Magnetic moments of CsK2V2F9 (P63/mmc)

The starting structure is that of Cs3Fe2F9 (P63/mmc), with Fe replaced by V, and the Cs on one of its sites replaced by K.

Method
VASP relaxed the atoms and the lattice in PBE+U, with PBE PAW potentials (F, K_sv, V_pv, Cs_sv), a 520 eV cutoff, Gaussian smearing of 0.05 eV, U = 3.25 eV on V d and 4×4×2 k-points along the computed cell's own vectors. r2SCAN was run once at that geometry, with no U, from the same starting spins. The spins are collinear and spin–orbit coupling is left out, so no moment has an orbital part. An atom's moment is the part within a sphere round it, so the atoms' moments needn't add up to the cell's. In a test, such moments on V to Ni lay typically 0.2 to 0.4 μB from measured ordered moments. In a test, a search of spin orders like the one below ended with antiparallel spins for three in four known antiferromagnets, and with parallel ones for seven in eight ferromagnets.

Computing times, on virtual CPUs of a shared Intel Xeon server
Method | k-points | Work | Runs | Total CPU time
PBE+U (VASP) | 4×4×2 | 1 cell of 28 atoms, relaxed | 4 | 2.5 h
r2SCAN (VASP) | 4×4×2 | 1 cell of 28 atoms, fixed geometry | 1 | 94 min
A total includes any relaxation, mostly from another method's geometry, and further runs for band edges, spin states, other properties or references, whose cells and meshes can differ.

The PBE+U formation energy is against the pure elements, each relaxed by the same method but with no U on V. It includes the fitted corrections of Wang et al. (2021) that the Materials Project uses: −0.462 eV for each F and −1.700 eV for each V. In a test on known compounds, such values lay typically 0.05 eV per atom from measured enthalpies, and over 0.18 in one case of ten. It doesn't show whether the crystal is stable against other compounds.

Results
Property | Method and value
Net spin moment of the 28-atom cell | PBE+U gives 8.00 μB, r2SCAN gives 8.00 μB
Formation energy | PBE+U gives −3.172 eV/atom
Volume | PBE+U gives 17.84 Å³ per atom

In PBE+U the state given has parallel spins, and a gap at the computed k-points. Its spins started with sizes of 3 μB on V. The crystal was first relaxed from a start with parallel spins, and two other patterns of signs were then tried at that geometry. The first state is the one given. The nearest other had antiparallel spins that cancel, and lay within 1 meV per atom of V of it, above or below. So small a difference leaves the true order open. The relaxation kept the symmetry of the atoms and their starting spins. Any distortions of under 0.02 Å were then averaged out.

Structure
The crystal is hexagonal (P63/mmc). Its 28-atom cell in extended XYZ format, in Å:
28
Lattice="6.2126 0 0 -3.1063 5.3803 0 0 0 14.9444" pbc="T T T"
F 1.269 0.732 11.208
F 0 1.465 3.736
F -1.838 4.648 3.736
F 4.944 0.732 11.208
F 3.106 3.915 11.208
F 1.838 4.648 3.736
F 1.453 0.839 1.315
F 0 1.678 8.788
F -1.653 4.541 8.788
F 4.759 0.839 1.315
F 3.106 3.702 1.315
F 1.653 4.541 13.629
F 0 1.678 13.629
F 1.653 4.541 8.788
F -1.653 4.541 13.629
F 4.759 0.839 6.157
F 1.453 0.839 6.157
F 3.106 3.702 6.157
K 3.106 1.793 14.281
K 0 3.587 6.809
K 0 3.587 0.663
K 3.106 1.793 8.135
V 0 0 9.721
V 0 0 2.249
V 0 0 5.223
V 0 0 12.696
Cs 3.106 1.793 3.736
Cs 0 3.587 11.208

Spin moments in μB, in the same order of atoms:
PBE+U: 0.00 0.00 0.00 0.00 0.00 0.00 0.01 0.01 0.01 0.01 0.01 0.01 0.01 0.01 0.01 0.01 0.01 0.01 0.00 0.00 0.00 0.00 1.89 1.89 1.89 1.89 0.00 0.00
r2SCAN: −0.01 −0.01 −0.01 −0.01 −0.01 −0.01 0.01 0.01 0.01 0.01 0.01 0.01 0.01 0.01 0.01 0.01 0.01 0.01 0.00 0.00 0.00 0.00 1.87 1.87 1.87 1.87 0.00 0.00